Orthorhombic Hf2SnGeO8 from first principles

Hf2SnGeO8 was built from Hf2SnGeO8 (C2/m; itself made from SnO2 by substitution) by rearranging the Sn and Hf atoms into a pattern of space group Pmmm.

Method
The geometry is from r2SCAN (VASP, 520 eV cutoff) under symmetry constraints. Single-point runs followed with the hybrid r2SCAN0 (VASP). Values from PBEsol (VASP) follow a separate relaxation.

Computing times, on virtual CPUs of a shared Intel Xeon server
Method | k-points | One run
r2SCAN (VASP) | 3×3×3 | not given
r2SCAN (GPAW) | 3×3×3 | 3.9 min on 8 CPUs
PBEsol (VASP) | 3×3×3 | not given
TPSS (VASP) | 3×3×3 | not given
r2SCAN0 (VASP) | 2×2×2 | not given
One run is the wall time to compute the 24-atom cell from scratch, at fixed geometry with those k-points, plus any analysis of its bands, orbitals and charges, which differs between methods.

Properties
Band gap (eV): r2SCAN gives 2.63, r2SCAN0 gives 4.85, PBEsol gives 1.90
Formation energy (eV/atom): r2SCAN gives −2.832, PBEsol gives −2.655
Volume per atom (Å³): r2SCAN gives 11.59, PBEsol gives 11.60
Harmonic-mean electron mass (m_e): r2SCAN gives 0.394, PBEsol gives 0.359

In r2SCAN the gap is direct in this ordered cell; the valence edge is mainly O p.

Stability
At 0 K, the machine-learned potential SevenNet-0 finds no imaginary vibration at the zone centre. In r2SCAN another ordering, of space group Immm, lies 12 meV/atom lower.

Structure
{"space_group": "Pmmm (No. 47)", "abc_angstrom": [6.267, 6.654, 6.67], "angles": [90, 90, 90], "sites": [["O", "4y", 0.2674, 0.312, 0], ["O", "4z", 0.2298, 0.1878, 0.5], ["O", "2q", 0, 0, 0.2023], ["O", "2t", 0.5, 0.5, 0.2948], ["O", "2s", 0.5, 0, 0.1978], ["O", "2r", 0, 0.5, 0.3036], ["Ge", "1c", 0, 0, 0.5], ["Ge", "1f", 0.5, 0.5, 0], ["Hf", "1e", 0, 0.5, 0], ["Hf", "1d", 0.5, 0, 0.5], ["Sn", "2i", 0.252, 0, 0], ["Hf", "2l", 0.2484, 0.5, 0.5]]}